Relaxed structures: NbTiO4

A uniaxial stress strained NbTiO4 along [001]. Positive strain is tensile. The atoms and the rest of the lattice relaxed, so that the only stress is the imposed one.

NbTiO4 (P4/mmm), -0.8% uniaxial strain along [001], spin-polarized, relaxed in PBEsol (Quantum ESPRESSO):
{"group": "P4/mmm", "cell": {"a": 3.45, "c": 4.831}, "sites": [["Nb", "1d", 0.5, 0.5, 0.5], ["O", "4i", 0, 0.5, 0.249], ["Ti", "1a", 0, 0, 0]]}

NbTiO4 (P4/mmm), +0.8% uniaxial strain along [001], spin-polarized, relaxed in PBEsol (Quantum ESPRESSO):
{"group": "P4/mmm", "cell": {"a": 3.44, "c": 4.909}, "sites": [["Nb", "1d", 0.5, 0.5, 0.5], ["O", "4i", 0, 0.5, 0.2494], ["Ti", "1a", 0, 0, 0]]}

NbTiO4 (P4/mmm), +1.6% uniaxial strain along [001], spin-polarized, relaxed in PBEsol (Quantum ESPRESSO):
{"group": "P4/mmm", "cell": {"a": 3.435, "c": 4.948}, "sites": [["Nb", "1d", 0.5, 0.5, 0.5], ["O", "4i", 0, 0.5, 0.2495], ["Ti", "1a", 0, 0, 0]]}

NbTiO4 (P4/mmm), +1.6% uniaxial strain along [001], other dimensions held, spin-polarized, relaxed in PBEsol (Quantum ESPRESSO):
{"group": "P4/mmm", "cell": {"a": 3.445, "c": 4.948}, "sites": [["Nb", "1d", 0.5, 0.5, 0.5], ["O", "4i", 0, 0.5, 0.2497], ["Ti", "1a", 0, 0, 0]]}
